Relaxed structures: AlN

In AlN, one N atom in 35 (site 2 of 5) was replaced by C, P or As. All runs used one cell of 70 atoms, in which the atoms and the lattice relaxed.

AlN (R3m), relaxed in HSE06 (our DFT code):
{"group": "R3m", "cell": {"a": 3.093, "c": 37.625}, "sites": [["Al", "3a", 0, 0, 0.267], ["Al", "3a", 0, 0, 0.4671], ["Al", "3a", 0, 0, 0.7335], ["Al", "3a", 0, 0, 0.8667], ["Al", "3a", 0, 0, 0.9999], ["N", "3a", 0, 0, 0.0504], ["N", "3a", 0, 0, 0.3171], ["N", "3a", 0, 0, 0.5172], ["N", "3a", 0, 0, 0.784], ["N", "3a", 0, 0, 0.9172]]}

AlN (R3m), relaxed in PBEsol+D4 (our DFT code):
{"group": "R3m", "cell": {"a": 3.089, "c": 37.566}, "sites": [["Al", "3a", 0, 0, 0.267], ["Al", "3a", 0, 0, 0.4671], ["Al", "3a", 0, 0, 0.7335], ["Al", "3a", 0, 0, 0.8667], ["Al", "3a", 0, 0, 0], ["N", "3a", 0, 0, 0.0504], ["N", "3a", 0, 0, 0.3171], ["N", "3a", 0, 0, 0.5172], ["N", "3a", 0, 0, 0.784], ["N", "3a", 0, 0, 0.9172]]}

C substituting for N (site 2 of 5) in AlN (R3m), 1 in 35, spin-polarized, relaxed in HSE06 (our DFT code):
{"group": "R3", "cell": {"a": 8.208, "c": 37.596}, "sites": [["Al", "3a", 0, 0, 0.1042], ["Al", "3a", 0, 0, 0.3044], ["Al", "3a", 0, 0, 0.5716], ["Al", "3a", 0, 0, 0.7055], ["Al", "3a", 0, 0, 0.8395], ["Al", "9b", 0.0463, 0.237, 0.5045], ["Al", "9b", 0.0468, 0.2373, 0.3713], ["Al", "9b", 0.0475, 0.238, 0.2382], ["Al", "9b", 0.0476, 0.2381, 0.9711], ["Al", "9b", 0.05, 0.2486, 0.7712], ["Al", "9b", 0.1403, 0.7104, 0.1044], ["Al", "9b", 0.1424, 0.7144, 0.5718], ["Al", "9b", 0.1426, 0.7136, 0.7046], ["Al", "9b", 0.1433, 0.7144, 0.3047], ["Al", "9b", 0.1433, 0.7138, 0.8378], ["C", "3a", 0, 0, 0.7851], ["N", "3a", 0, 0, 0.054], ["N", "3a", 0, 0, 0.2543], ["N", "3a", 0, 0, 0.5212], ["N", "3a", 0, 0, 0.6546], ["N", "9b", 0.0425, 0.2332, 0.4542], ["N", "9b", 0.0473, 0.2379, 0.3208], ["N", "9b", 0.0473, 0.238, 0.1878], ["N", "9b", 0.0476, 0.2379, 0.9209], ["N", "9b", 0.0481, 0.2402, 0.7207], ["N", "9b", 0.1422, 0.7133, 0.0541], ["N", "9b", 0.1424, 0.7146, 0.521], ["N", "9b", 0.1428, 0.7142, 0.6541], ["N", "9b", 0.1432, 0.7145, 0.2544], ["N", "9b", 0.1434, 0.7107, 0.7875]]}

C substituting for N (site 2 of 5) in AlN (R3m), 1 in 35, spin-polarized, relaxed in PBEsol (VASP):
{"group": "R3", "cell": {"a": 8.232, "c": 37.685}, "sites": [["Al", "3a", 0, 0, 0.143], ["Al", "3a", 0, 0, 0.2771], ["Al", "3a", 0, 0, 0.4103], ["Al", "3a", 0, 0, 0.6757], ["Al", "3a", 0, 0, 0.8759], ["Al", "9b", 0.0463, 0.2371, 0.0759], ["Al", "9b", 0.0467, 0.2371, 0.9428], ["Al", "9b", 0.0476, 0.2381, 0.5426], ["Al", "9b", 0.0476, 0.238, 0.8096], ["Al", "9b", 0.0498, 0.2476, 0.3427], ["Al", "9b", 0.1402, 0.7104, 0.6758], ["Al", "9b", 0.1425, 0.7134, 0.2761], ["Al", "9b", 0.1426, 0.7144, 0.1431], ["Al", "9b", 0.1433, 0.7137, 0.4092], ["Al", "9b", 0.1434, 0.7144, 0.8761], ["C", "3a", 0, 0, 0.3567], ["N", "3a", 0, 0, 0.0926], ["N", "3a", 0, 0, 0.2261], ["N", "3a", 0, 0, 0.6254], ["N", "3a", 0, 0, 0.8257], ["N", "9b", 0.0425, 0.2332, 0.0256], ["N", "9b", 0.0473, 0.2379, 0.7592], ["N", "9b", 0.0473, 0.2379, 0.8923], ["N", "9b", 0.0476, 0.238, 0.4923], ["N", "9b", 0.0482, 0.2403, 0.292], ["N", "9b", 0.1422, 0.7133, 0.6255], ["N", "9b", 0.1422, 0.7146, 0.0924], ["N", "9b", 0.1428, 0.7142, 0.2255], ["N", "9b", 0.1431, 0.7145, 0.8258], ["N", "9b", 0.1434, 0.7107, 0.3589]]}

C substituting for N (site 2 of 5) in AlN (R3m), 1 in 35, spin-polarized, relaxed in r2SCAN (our DFT code):
{"group": "R3", "cell": {"a": 8.216, "c": 37.643}, "sites": [["Al", "3a", 0, 0, 0.1042], ["Al", "3a", 0, 0, 0.3044], ["Al", "3a", 0, 0, 0.5716], ["Al", "3a", 0, 0, 0.7055], ["Al", "3a", 0, 0, 0.8392], ["Al", "9b", 0.0463, 0.237, 0.5044], ["Al", "9b", 0.0468, 0.2373, 0.3713], ["Al", "9b", 0.0476, 0.238, 0.2382], ["Al", "9b", 0.0476, 0.2381, 0.9711], ["Al", "9b", 0.0499, 0.2481, 0.7712], ["Al", "9b", 0.1404, 0.7105, 0.1044], ["Al", "9b", 0.1425, 0.7144, 0.5717], ["Al", "9b", 0.1426, 0.7135, 0.7046], ["Al", "9b", 0.1433, 0.7144, 0.3047], ["Al", "9b", 0.1433, 0.7137, 0.8378], ["C", "3a", 0, 0, 0.7852], ["N", "3a", 0, 0, 0.054], ["N", "3a", 0, 0, 0.2543], ["N", "3a", 0, 0, 0.5212], ["N", "3a", 0, 0, 0.6546], ["N", "9b", 0.0426, 0.2332, 0.4542], ["N", "9b", 0.0473, 0.2379, 0.1878], ["N", "9b", 0.0473, 0.2379, 0.3208], ["N", "9b", 0.0476, 0.238, 0.9209], ["N", "9b", 0.0481, 0.2402, 0.7207], ["N", "9b", 0.1422, 0.7133, 0.0541], ["N", "9b", 0.1423, 0.7146, 0.521], ["N", "9b", 0.1428, 0.7142, 0.6541], ["N", "9b", 0.1431, 0.7145, 0.2544], ["N", "9b", 0.1435, 0.7108, 0.7875]]}

C substituting for N (site 2 of 5) in AlN (R3m), 1 in 35, spin-polarized, relaxed in PBEsol+D4 (our DFT code):
{"group": "R3", "cell": {"a": 8.198, "c": 37.517}, "sites": [["Al", "3a", 0, 0, 0.1815], ["Al", "3a", 0, 0, 0.4468], ["Al", "3a", 0, 0, 0.58], ["Al", "3a", 0, 0, 0.7141], ["Al", "3a", 0, 0, 0.9812], ["Al", "9b", 0.0436, 0.8068, 0.848], ["Al", "9b", 0.0467, 0.8092, 0.2477], ["Al", "9b", 0.0471, 0.81, 0.1146], ["Al", "9b", 0.0477, 0.81, 0.6477], ["Al", "9b", 0.0477, 0.8092, 0.3807], ["Al", "9b", 0.1356, 0.419, 0.1811], ["Al", "9b", 0.1426, 0.4296, 0.4479], ["Al", "9b", 0.1428, 0.4286, 0.9812], ["Al", "9b", 0.1429, 0.4287, 0.7142], ["Al", "9b", 0.143, 0.4296, 0.581], ["C", "3a", 0, 0, 0.5004], ["N", "3a", 0, 0, 0.0314], ["N", "3a", 0, 0, 0.2318], ["N", "3a", 0, 0, 0.631], ["N", "3a", 0, 0, 0.7645], ["N", "9b", 0.0439, 0.81, 0.1649], ["N", "9b", 0.0466, 0.8089, 0.8983], ["N", "9b", 0.0475, 0.8095, 0.2983], ["N", "9b", 0.0478, 0.8098, 0.698], ["N", "9b", 0.048, 0.8089, 0.4314], ["N", "9b", 0.1412, 0.4264, 0.2318], ["N", "9b", 0.1426, 0.4336, 0.4982], ["N", "9b", 0.1427, 0.4287, 0.7646], ["N", "9b", 0.1427, 0.4288, 0.6316], ["N", "9b", 0.143, 0.4287, 0.0315]]}

P substituting for N (site 2 of 5) in AlN (R3m), 1 in 35, relaxed in HSE06 (our DFT code):
{"group": "R3", "cell": {"a": 8.236, "c": 37.88}, "sites": [["Al", "3a", 0, 0, 0.1249], ["Al", "3a", 0, 0, 0.3245], ["Al", "3a", 0, 0, 0.5826], ["Al", "3a", 0, 0, 0.7222], ["Al", "3a", 0, 0, 0.857], ["Al", "9b", 0.0377, 0.8038, 0.9912], ["Al", "9b", 0.0453, 0.809, 0.3916], ["Al", "9b", 0.0468, 0.8087, 0.2572], ["Al", "9b", 0.0485, 0.8058, 0.5222], ["Al", "9b", 0.0489, 0.8117, 0.7904], ["Al", "9b", 0.1147, 0.3924, 0.3267], ["Al", "9b", 0.1419, 0.4285, 0.8572], ["Al", "9b", 0.1423, 0.4282, 0.1243], ["Al", "9b", 0.1425, 0.4289, 0.5905], ["Al", "9b", 0.1433, 0.4317, 0.7249], ["N", "3a", 0, 0, 0.1747], ["N", "3a", 0, 0, 0.3748], ["N", "3a", 0, 0, 0.7732], ["N", "3a", 0, 0, 0.9073], ["N", "9b", 0.0397, 0.8096, 0.3079], ["N", "9b", 0.0449, 0.8077, 0.0415], ["N", "9b", 0.0468, 0.809, 0.4416], ["N", "9b", 0.0492, 0.8046, 0.572], ["N", "9b", 0.0509, 0.8133, 0.8402], ["N", "9b", 0.1364, 0.4202, 0.376], ["N", "9b", 0.1418, 0.4387, 0.6411], ["N", "9b", 0.1419, 0.429, 0.9075], ["N", "9b", 0.143, 0.4288, 0.1741], ["N", "9b", 0.1434, 0.4301, 0.7748], ["P", "3a", 0, 0, 0.6407]]}

P substituting for N (site 2 of 5) in AlN (R3m), 1 in 35, relaxed in PBEsol (VASP):
{"group": "R3", "cell": {"a": 8.262, "c": 37.982}, "sites": [["Al", "3a", 0, 0, 0.0179], ["Al", "3a", 0, 0, 0.2858], ["Al", "3a", 0, 0, 0.4208], ["Al", "3a", 0, 0, 0.5603], ["Al", "3a", 0, 0, 0.8184], ["Al", "9b", 0.0447, 0.2349, 0.0847], ["Al", "9b", 0.0468, 0.2382, 0.9523], ["Al", "9b", 0.0468, 0.2378, 0.219], ["Al", "9b", 0.0473, 0.2385, 0.6852], ["Al", "9b", 0.0556, 0.2744, 0.4829], ["Al", "9b", 0.1371, 0.7044, 0.8183], ["Al", "9b", 0.1393, 0.7153, 0.2873], ["Al", "9b", 0.1421, 0.7136, 0.5523], ["Al", "9b", 0.1424, 0.712, 0.4179], ["Al", "9b", 0.1452, 0.7157, 0.0192], ["N", "3a", 0, 0, 0.2355], ["N", "3a", 0, 0, 0.3698], ["N", "3a", 0, 0, 0.7681], ["N", "3a", 0, 0, 0.9681], ["N", "9b", 0.0366, 0.2278, 0.1685], ["N", "9b", 0.0465, 0.2376, 0.902], ["N", "9b", 0.0465, 0.2363, 0.0347], ["N", "9b", 0.0477, 0.238, 0.6354], ["N", "9b", 0.0494, 0.2463, 0.4335], ["N", "9b", 0.1378, 0.7159, 0.2374], ["N", "9b", 0.1409, 0.7114, 0.768], ["N", "9b", 0.1422, 0.7133, 0.3679], ["N", "9b", 0.1426, 0.706, 0.5017], ["N", "9b", 0.1466, 0.7175, 0.9693], ["P", "3a", 0, 0, 0.5021]]}

P substituting for N (site 2 of 5) in AlN (R3m), 1 in 35, relaxed in r2SCAN (our DFT code):
{"group": "R3", "cell": {"a": 8.248, "c": 37.947}, "sites": [["Al", "3a", 0, 0, 0.1541], ["Al", "3a", 0, 0, 0.2936], ["Al", "3a", 0, 0, 0.4285], ["Al", "3a", 0, 0, 0.6963], ["Al", "3a", 0, 0, 0.8959], ["Al", "9b", 0.0378, 0.8039, 0.5626], ["Al", "9b", 0.0452, 0.809, 0.963], ["Al", "9b", 0.0467, 0.8087, 0.8287], ["Al", "9b", 0.0485, 0.8057, 0.0937], ["Al", "9b", 0.0488, 0.8117, 0.3618], ["Al", "9b", 0.115, 0.3927, 0.898], ["Al", "9b", 0.1419, 0.4285, 0.4287], ["Al", "9b", 0.1422, 0.4282, 0.6958], ["Al", "9b", 0.1426, 0.429, 0.162], ["Al", "9b", 0.1433, 0.4317, 0.2963], ["N", "3a", 0, 0, 0.3445], ["N", "3a", 0, 0, 0.4788], ["N", "3a", 0, 0, 0.7462], ["N", "3a", 0, 0, 0.9462], ["N", "9b", 0.0396, 0.8095, 0.8793], ["N", "9b", 0.045, 0.8078, 0.6128], ["N", "9b", 0.0466, 0.809, 0.013], ["N", "9b", 0.0492, 0.8046, 0.1435], ["N", "9b", 0.051, 0.8134, 0.4116], ["N", "9b", 0.1364, 0.4203, 0.9474], ["N", "9b", 0.1418, 0.4387, 0.2125], ["N", "9b", 0.1419, 0.4289, 0.479], ["N", "9b", 0.143, 0.4288, 0.7455], ["N", "9b", 0.1435, 0.4302, 0.3462], ["P", "3a", 0, 0, 0.2122]]}

P substituting for N (site 2 of 5) in AlN (R3m), 1 in 35, relaxed in PBEsol+D4 (our DFT code):
{"group": "R3", "cell": {"a": 8.229, "c": 37.813}, "sites": [["Al", "3a", 0, 0, 0.154], ["Al", "3a", 0, 0, 0.2934], ["Al", "3a", 0, 0, 0.4284], ["Al", "3a", 0, 0, 0.6963], ["Al", "3a", 0, 0, 0.8959], ["Al", "9b", 0.0375, 0.8036, 0.5627], ["Al", "9b", 0.0453, 0.8089, 0.963], ["Al", "9b", 0.047, 0.8088, 0.8286], ["Al", "9b", 0.0486, 0.8059, 0.0936], ["Al", "9b", 0.049, 0.812, 0.3618], ["Al", "9b", 0.1145, 0.3922, 0.898], ["Al", "9b", 0.1419, 0.4285, 0.4286], ["Al", "9b", 0.1422, 0.4282, 0.6958], ["Al", "9b", 0.1424, 0.4289, 0.162], ["Al", "9b", 0.1431, 0.4317, 0.2963], ["N", "3a", 0, 0, 0.3445], ["N", "3a", 0, 0, 0.4788], ["N", "3a", 0, 0, 0.7462], ["N", "3a", 0, 0, 0.9462], ["N", "9b", 0.0393, 0.8093, 0.8793], ["N", "9b", 0.0446, 0.8076, 0.6129], ["N", "9b", 0.0466, 0.8088, 0.0131], ["N", "9b", 0.0493, 0.8045, 0.1435], ["N", "9b", 0.051, 0.8133, 0.4116], ["N", "9b", 0.1365, 0.4204, 0.9474], ["N", "9b", 0.1419, 0.4389, 0.2125], ["N", "9b", 0.1422, 0.429, 0.479], ["N", "9b", 0.1431, 0.4287, 0.7455], ["N", "9b", 0.1435, 0.4303, 0.3462], ["P", "3a", 0, 0, 0.2122]]}

As substituting for N (site 2 of 5) in AlN (R3m), 1 in 35, relaxed in HSE06 (our DFT code):
{"group": "R3", "cell": {"a": 8.246, "c": 37.921}, "sites": [["Al", "3a", 0, 0, 0.125], ["Al", "3a", 0, 0, 0.3245], ["Al", "3a", 0, 0, 0.5812], ["Al", "3a", 0, 0, 0.722], ["Al", "3a", 0, 0, 0.857], ["Al", "9b", 0.0364, 0.803, 0.9913], ["Al", "9b", 0.0451, 0.8089, 0.3918], ["Al", "9b", 0.0467, 0.8085, 0.2572], ["Al", "9b", 0.0489, 0.8055, 0.522], ["Al", "9b", 0.0492, 0.8121, 0.7903], ["Al", "9b", 0.1104, 0.3868, 0.327], ["Al", "9b", 0.1418, 0.4285, 0.8572], ["Al", "9b", 0.1423, 0.4282, 0.1244], ["Al", "9b", 0.1423, 0.4291, 0.5905], ["Al", "9b", 0.1432, 0.4322, 0.725], ["As", "3a", 0, 0, 0.6405], ["N", "3a", 0, 0, 0.1748], ["N", "3a", 0, 0, 0.3749], ["N", "3a", 0, 0, 0.773], ["N", "3a", 0, 0, 0.9072], ["N", "9b", 0.0384, 0.8096, 0.3079], ["N", "9b", 0.0442, 0.8073, 0.0416], ["N", "9b", 0.0467, 0.8089, 0.4417], ["N", "9b", 0.0497, 0.8041, 0.5717], ["N", "9b", 0.0513, 0.8137, 0.8401], ["N", "9b", 0.1353, 0.419, 0.3762], ["N", "9b", 0.1417, 0.44, 0.6411], ["N", "9b", 0.1419, 0.4292, 0.9076], ["N", "9b", 0.143, 0.4285, 0.174], ["N", "9b", 0.1434, 0.4305, 0.7749]]}

As substituting for N (site 2 of 5) in AlN (R3m), 1 in 35, relaxed in PBEsol (VASP):
{"group": "R3", "cell": {"a": 8.272, "c": 38.021}, "sites": [["Al", "3a", 0, 0, 0.0178], ["Al", "3a", 0, 0, 0.2858], ["Al", "3a", 0, 0, 0.4211], ["Al", "3a", 0, 0, 0.5617], ["Al", "3a", 0, 0, 0.8184], ["Al", "9b", 0.0443, 0.2344, 0.0845], ["Al", "9b", 0.0466, 0.2382, 0.9523], ["Al", "9b", 0.0467, 0.2377, 0.219], ["Al", "9b", 0.0472, 0.2385, 0.6852], ["Al", "9b", 0.0529, 0.4431, 0.1492], ["Al", "9b", 0.136, 0.7026, 0.8182], ["Al", "9b", 0.1386, 0.7155, 0.2876], ["Al", "9b", 0.1421, 0.7135, 0.5523], ["Al", "9b", 0.1423, 0.7116, 0.4178], ["Al", "9b", 0.1456, 0.7159, 0.0192], ["As", "3a", 0, 0, 0.5022], ["N", "3a", 0, 0, 0.2356], ["N", "3a", 0, 0, 0.37], ["N", "3a", 0, 0, 0.768], ["N", "3a", 0, 0, 0.968], ["N", "9b", 0.0346, 0.2261, 0.1684], ["N", "9b", 0.0463, 0.2376, 0.902], ["N", "9b", 0.0463, 0.2361, 0.0346], ["N", "9b", 0.0477, 0.2379, 0.6354], ["N", "9b", 0.0497, 0.2477, 0.4333], ["N", "9b", 0.137, 0.7162, 0.2378], ["N", "9b", 0.1406, 0.7109, 0.768], ["N", "9b", 0.1421, 0.7132, 0.3678], ["N", "9b", 0.1426, 0.7047, 0.5016], ["N", "9b", 0.1473, 0.7182, 0.9694]]}

As substituting for N (site 2 of 5) in AlN (R3m), 1 in 35, relaxed in r2SCAN (our DFT code):
{"group": "R3", "cell": {"a": 8.257, "c": 37.974}, "sites": [["Al", "3a", 0, 0, 0.153], ["Al", "3a", 0, 0, 0.2935], ["Al", "3a", 0, 0, 0.4284], ["Al", "3a", 0, 0, 0.6964], ["Al", "3a", 0, 0, 0.8959], ["Al", "9b", 0.0367, 0.8032, 0.5627], ["Al", "9b", 0.0452, 0.809, 0.9632], ["Al", "9b", 0.0467, 0.8086, 0.8286], ["Al", "9b", 0.0487, 0.8055, 0.0935], ["Al", "9b", 0.0491, 0.812, 0.3618], ["Al", "9b", 0.1108, 0.3876, 0.8984], ["Al", "9b", 0.1418, 0.4285, 0.4286], ["Al", "9b", 0.1422, 0.4282, 0.6958], ["Al", "9b", 0.1424, 0.4291, 0.1619], ["Al", "9b", 0.1432, 0.4321, 0.2964], ["As", "3a", 0, 0, 0.2121], ["N", "3a", 0, 0, 0.3446], ["N", "3a", 0, 0, 0.4787], ["N", "3a", 0, 0, 0.7462], ["N", "3a", 0, 0, 0.9463], ["N", "9b", 0.0387, 0.8098, 0.8793], ["N", "9b", 0.0444, 0.8074, 0.613], ["N", "9b", 0.0466, 0.8089, 0.0131], ["N", "9b", 0.0494, 0.8041, 0.1432], ["N", "9b", 0.0511, 0.8135, 0.4116], ["N", "9b", 0.1354, 0.4191, 0.9476], ["N", "9b", 0.1418, 0.4399, 0.2125], ["N", "9b", 0.142, 0.4291, 0.4789], ["N", "9b", 0.143, 0.4287, 0.7454], ["N", "9b", 0.1435, 0.4304, 0.3463]]}

As substituting for N (site 2 of 5) in AlN (R3m), 1 in 35, relaxed in PBEsol+D4 (our DFT code):
{"group": "R3", "cell": {"a": 8.237, "c": 37.852}, "sites": [["Al", "3a", 0, 0, 0.143], ["Al", "3a", 0, 0, 0.2783], ["Al", "3a", 0, 0, 0.4188], ["Al", "3a", 0, 0, 0.6755], ["Al", "3a", 0, 0, 0.875], ["Al", "9b", 0.0441, 0.2344, 0.9416], ["Al", "9b", 0.0466, 0.2382, 0.8094], ["Al", "9b", 0.0467, 0.2378, 0.0761], ["Al", "9b", 0.0473, 0.2385, 0.5423], ["Al", "9b", 0.053, 0.4432, 0.0064], ["Al", "9b", 0.1359, 0.7025, 0.6754], ["Al", "9b", 0.1385, 0.7156, 0.1447], ["Al", "9b", 0.1421, 0.7137, 0.4095], ["Al", "9b", 0.1423, 0.7116, 0.2749], ["Al", "9b", 0.1457, 0.7159, 0.8764], ["As", "3a", 0, 0, 0.3594], ["N", "3a", 0, 0, 0.0927], ["N", "3a", 0, 0, 0.2272], ["N", "3a", 0, 0, 0.6252], ["N", "3a", 0, 0, 0.8252], ["N", "9b", 0.0346, 0.226, 0.0256], ["N", "9b", 0.0462, 0.236, 0.8918], ["N", "9b", 0.0465, 0.2376, 0.7591], ["N", "9b", 0.0477, 0.2379, 0.4926], ["N", "9b", 0.0498, 0.2477, 0.2904], ["N", "9b", 0.137, 0.7162, 0.0949], ["N", "9b", 0.1405, 0.7108, 0.6251], ["N", "9b", 0.1421, 0.7132, 0.2249], ["N", "9b", 0.1426, 0.7048, 0.3588], ["N", "9b", 0.1474, 0.7182, 0.8266]]}
